Pt3PdBiSb7 (R3)

This crystal was built from Pt3PdBi8 (R-3; itself made from PtBi2 by substitution) by replacing 87.5% of the Bi by Sb in an ordered pattern.

How was it computed?
VASP relaxed the cell in PBE, with PBE PAW potentials (Pd, Sb, Pt, Bi_d), a 450 eV cutoff, Gaussian smearing of 0.1 eV. A copy was also relaxed with the machine-learned potential MACE-MPA-0.

Computing times, on virtual CPUs of a shared server
Method | k-points | One run
PBE (VASP) | 5×5×5 | 2.5 min on 2 CPUs
MACE-MPA-0 | n/a | under 1 s on 1 CPU
One run is the wall time to compute the 12-atom cell from scratch, at fixed geometry with those k-points, plus any analysis of its bands, orbitals and charges, which differs between methods.

The density of states is a broadened average over interpolated bands, and can be 20% or more from the value at the Fermi level itself.

Where are the atoms?
data_Pt3PdBiSb7
_symmetry_space_group_name_H-M 'R3'
_symmetry_Int_Tables_number 146
_cell_length_a 9.393
_cell_length_b 9.393
_cell_length_c 11.235
_cell_angle_alpha 90
_cell_angle_beta 90
_cell_angle_gamma 120
loop_
_atom_site_label
_atom_site_fract_x
_atom_site_fract_y
_atom_site_fract_z
Pd1 0 0 0.9985
Pt1 0.0075 0.5039 0.001
Sb1 0 0 0.371
Sb2 0.414 0.0812 0.2098
Bi1 0 0 0.6297
Sb3 0.2501 0.2501 0.1228

What does the calculation predict?
Formation energy (eV/atom): PBE gives −0.403, MACE-MPA-0 gives −0.411
Volume per atom (Å³): PBE gives 23.85, MACE-MPA-0 gives 23.94
Bulk modulus (GPa): MACE-MPA-0 gives 87
Density of states within 0.4 eV of E_F (states/eV per atom): PBE gives 0.29

It has no band gap in PBE, and the states at the Fermi level are mainly Sb p and Pt d.

What is known of its stability?
At 0 K, MACE-MPA-0 finds no imaginary vibration at the zone centre. Its PBE energy of mixing from Pt3PdBi8 and Pt3PdSb8 in the R-3 structure is +8 meV/atom.